Relaxed structures: Ge

One point defect at a time was put into pure Ge: Ge vacancy; H interstitial. The perfect cell has 54 atoms. Its lattice was held, and the atoms relaxed.

A neutral Ge vacancy in Ge (Fd-3m), 54-atom cell, relaxed in PBEsol (GPAW):
{"group": "F-43m", "cell": {"a": 17.06}, "sites": [["Ge", "4c", 0.25, 0.25, 0.25], ["Ge", "16e", 0.0689, 0.0689, 0.9311], ["Ge", "16e", 0.0831, 0.0831, 0.5831], ["Ge", "16e", 0.1665, 0.1665, 0.3335], ["Ge", "16e", 0.1668, 0.1668, 0.6668], ["Ge", "24f", 0, 0, 0.3322], ["Ge", "24g", 0.0827, 0.25, 0.75], ["Ge", "48h", 0.0024, 0.163, 0.837], ["Ge", "48h", 0.0837, 0.0837, 0.2484]]}

A neutral H interstitial in Ge (Fd-3m), 54-atom cell, relaxed in PBEsol (GPAW):
55
Lattice="-6.0315 -6.0315 8.5298 -6.0315 6.0315 8.5298 -12.063 0 0" pbc="T T T"
Ge -3.644 0 2.577
Ge -12.017 0 2.813
Ge -8.104 0 2.794
H -4.998 0.03 3.555
Ge -13.97 -0.001 4.285
Ge -10.056 0 4.269
Ge -6.372 0 4.506
Ge -6.028 -2.076 5.73
Ge -14.055 -2.027 5.673
Ge -10.043 -2.016 5.676
Ge -14.057 2.026 5.673
Ge -10.045 2.016 5.677
Ge -6.035 2.076 5.735
Ge -16.056 -2.002 7.106
Ge -12.05 -2.009 7.101
Ge -8.046 -2.01 7.111
Ge -16.059 2.001 7.105
Ge -12.053 2.007 7.101
Ge -8.052 2.013 7.117
Ge -16.058 -4.024 8.509
Ge -12.052 -4.03 8.505
Ge -7.998 -4.02 8.498
Ge -16.07 -0.001 8.528
Ge -12.05 -0.001 8.52
Ge -8.029 0 8.528
Ge -16.06 4.022 8.51
Ge -12.055 4.029 8.505
Ge -8.003 4.023 8.504
Ge -18.065 -4.016 9.934
Ge -14.053 -4.005 9.938
Ge -10.015 -3.956 9.878
Ge -18.08 -0.001 9.942
Ge -14.057 -0.001 9.939
Ge -10.044 -0.002 9.942
Ge -18.067 4.015 9.936
Ge -14.056 4.003 9.938
Ge -10.022 3.955 9.883
Ge -18.072 -2.011 11.357
Ge -14.066 -2.005 11.363
Ge -10.027 -2.005 11.373
Ge -18.072 2.009 11.357
Ge -14.066 2.004 11.363
Ge -10.027 2.001 11.373
Ge -20.077 -2.006 12.778
Ge -16.07 -2.011 12.784
Ge -12.053 -2.005 12.77
Ge -20.077 2.004 12.779
Ge -16.07 2.009 12.784
Ge -12.053 2.001 12.77
Ge -20.086 -0.001 14.202
Ge -16.062 -0.001 14.2
Ge -12.036 -0.002 14.201
Ge -22.092 -0.001 15.621
Ge -18.072 -0.001 15.613
Ge -14.052 0 15.614
